Relaxed structures: ScIn2N3

Films of ScIn2N3 with (11-20) faces were cut to different thicknesses. Each has the bulk's composition, and bare surfaces. Indices refer to the conventional cell of the ordered crystal (P3m1). On the cubic axes of the simpler crystal in which Sc and In aren't told apart, (11-20) is of the type {110}. The in-plane lattice was held at the bulk's, and all atoms relaxed.

ScIn2N3 (P3m1), relaxed in r2SCAN (VASP):
{"group": "P3m1", "cell": {"a": 3.518, "c": 8.544}, "sites": [["In", "1b", "1/3", "2/3", 0.6705], ["In", "1c", "2/3", "1/3", 0.3302], ["N", "1a", 0, 0, 0.2428], ["N", "1b", "1/3", "2/3", 0.9255], ["N", "1c", "2/3", "1/3", 0.5832], ["Sc", "1a", 0, 0, 0.9977]]}

ScIn2N3 (P3m1), relaxed in PBEsol (Quantum ESPRESSO):
{"group": "P3m1", "cell": {"a": 3.496, "c": 8.48}, "sites": [["In", "1b", "1/3", "2/3", 0.671], ["In", "1c", "2/3", "1/3", 0.3296], ["N", "1a", 0, 0, 0.2422], ["N", "1b", "1/3", "2/3", 0.9266], ["N", "1c", "2/3", "1/3", 0.5832], ["Sc", "1a", 0, 0, 0.9975]]}

The (11-20) surface of ScIn2N3 (P3m1), 3.5 Å film, relaxed in r2SCAN (VASP):
12
Lattice="8.5444 0 0 0 6.0929 0 0 0 14.7486" pbc="T T F"
N 3.568 4.775 6.322
Sc 8.515 3.449 6.533
N 6.603 3.083 6.702
In 5.53 4.829 6.87
N 0.973 1.795 6.975
In 2.581 0.349 7.061
In 2.581 3.395 7.688
N 0.973 4.841 7.774
In 5.53 1.783 7.879
N 6.603 0.036 8.047
Sc 8.515 0.402 8.216
N 3.568 1.728 8.427

The (11-20) surface of ScIn2N3 (P3m1), 3.5 Å film, relaxed in PBEsol (Quantum ESPRESSO):
12
Lattice="8.4795 0 0 0 6.0554 0 0 0 14.7486" pbc="T T F"
N 3.53 4.74 6.305
Sc 8.454 3.45 6.543
N 6.564 3.048 6.731
In 5.481 4.782 6.865
N 0.968 1.802 6.964
In 2.561 0.344 7.07
In 2.561 3.371 7.678
N 0.968 4.83 7.785
In 5.481 1.754 7.883
N 6.564 0.021 8.018
Sc 8.454 0.422 8.206
N 3.53 1.713 8.444

The (11-20) surface of ScIn2N3 (P3m1), 3.5 Å film, relaxed in HSE06 (VASP):
12
Lattice="8.5214 0 0 0 6.0739 0 0 0 14.7486" pbc="T T F"
N 3.562 4.774 6.332
Sc 8.486 3.428 6.558
N 6.58 3.073 6.71
In 5.515 4.81 6.871
N 0.974 1.786 6.974
In 2.577 0.351 7.076
In 2.577 3.388 7.672
N 0.974 4.823 7.774
In 5.515 1.773 7.877
N 6.58 0.036 8.039
Sc 8.486 0.391 8.191
N 3.562 1.737 8.416

The (11-20) surface of ScIn2N3 (P3m1), 5.2 Å film, relaxed in r2SCAN (VASP):
18
Lattice="8.5444 0 0 0 6.0929 0 0 0 16.4972" pbc="T T F"
N 3.525 5.056 6.399
Sc 0.057 3.097 6.526
N 6.612 3.099 6.515
N 0.681 1.183 6.61
In 5.58 4.88 6.635
In 2.716 0.855 6.666
N 6.409 0.001 8.249
Sc 8.513 0.081 8.249
In 5.812 2.044 8.249
N 3.645 2.066 8.249
In 2.824 4.052 8.249
N 0.676 4.159 8.249
In 2.716 0.855 9.831
N 0.681 1.183 9.887
In 5.58 4.88 9.863
Sc 0.057 3.097 9.971
N 6.612 3.099 9.982
N 3.525 5.056 10.099

The (11-20) surface of ScIn2N3 (P3m1), 5.2 Å film, relaxed in PBEsol (Quantum ESPRESSO):
18
Lattice="8.4795 0 0 0 6.0554 0 0 0 16.4972" pbc="T T F"
N 3.489 5.017 6.391
Sc 0.067 3.086 6.539
N 6.572 3.08 6.52
N 0.667 1.179 6.624
In 5.533 4.844 6.646
In 2.689 0.844 6.684
Sc 8.445 0.085 8.249
In 5.784 2.034 8.249
N 3.626 2.056 8.249
In 2.803 4.029 8.249
N 0.665 4.139 8.249
N 6.358 6.053 8.249
In 2.689 0.844 9.814
N 0.667 1.179 9.873
In 5.533 4.844 9.851
Sc 0.067 3.086 9.959
N 6.572 3.08 9.977
N 3.489 5.017 10.106

The (11-20) surface of ScIn2N3 (P3m1), 5.2 Å film, relaxed in HSE06 (VASP):
18
Lattice="8.5214 0 0 0 6.0739 0 0 0 16.4972" pbc="T T F"
N 3.524 5.051 6.411
Sc 0.045 3.075 6.546
N 6.589 3.095 6.52
N 0.685 1.177 6.615
In 5.565 4.866 6.645
In 2.709 0.852 6.673
N 6.395 0.003 8.249
Sc 8.492 0.08 8.249
In 5.79 2.037 8.249
N 3.631 2.059 8.249
In 2.819 4.039 8.249
N 0.679 4.144 8.249
In 2.709 0.852 9.824
N 0.685 1.177 9.882
In 5.565 4.866 9.852
Sc 0.045 3.075 9.951
N 6.589 3.095 9.977
N 3.524 5.051 10.087

The (11-20) surface of ScIn2N3 (P3m1), 7.0 Å film, relaxed in r2SCAN (VASP):
24
Lattice="8.5444 0 0 0 6.0929 0 0 0 18.2458" pbc="T T F"
N 3.539 5.055 6.401
Sc 0.051 3.079 6.504
N 6.604 3.107 6.511
In 2.706 0.835 6.717
N 0.671 1.17 6.659
In 5.589 4.897 6.709
N 6.446 0.01 8.249
In 5.764 2.03 8.15
N 3.606 2.051 8.241
N 0.66 4.126 8.204
In 2.819 4.054 8.199
Sc 8.539 0.052 8.263
In 2.819 1.007 10.047
N 0.66 1.08 10.042
N 6.446 3.056 9.997
Sc 8.539 3.098 9.983
N 3.606 5.097 10.004
In 5.764 5.077 10.095
In 5.589 1.851 11.537
In 2.706 3.882 11.529
N 0.671 4.216 11.587
Sc 0.051 0.032 11.742
N 6.604 0.06 11.735
N 3.539 2.008 11.845

The (11-20) surface of ScIn2N3 (P3m1), 7.0 Å film, relaxed in PBEsol (Quantum ESPRESSO):
24
Lattice="8.4795 0 0 0 6.0554 0 0 0 18.2458" pbc="T T F"
N 3.502 5.016 6.399
Sc 0.06 3.067 6.517
N 6.563 3.089 6.523
In 2.678 0.824 6.741
N 0.656 1.167 6.684
In 5.542 4.862 6.725
N 3.584 2.04 8.245
In 5.732 2.019 8.157
In 2.797 4.03 8.205
N 0.648 4.104 8.206
N 6.4 0.007 8.25
Sc 8.476 0.053 8.278
In 2.797 1.003 10.041
N 0.648 1.077 10.039
N 6.4 3.035 9.995
Sc 8.476 3.08 9.968
N 3.584 5.068 10
In 5.732 5.047 10.089
In 5.542 1.834 11.521
In 2.678 3.851 11.505
N 0.656 4.194 11.562
Sc 0.06 0.039 11.729
N 6.563 0.061 11.723
N 3.502 1.988 11.847
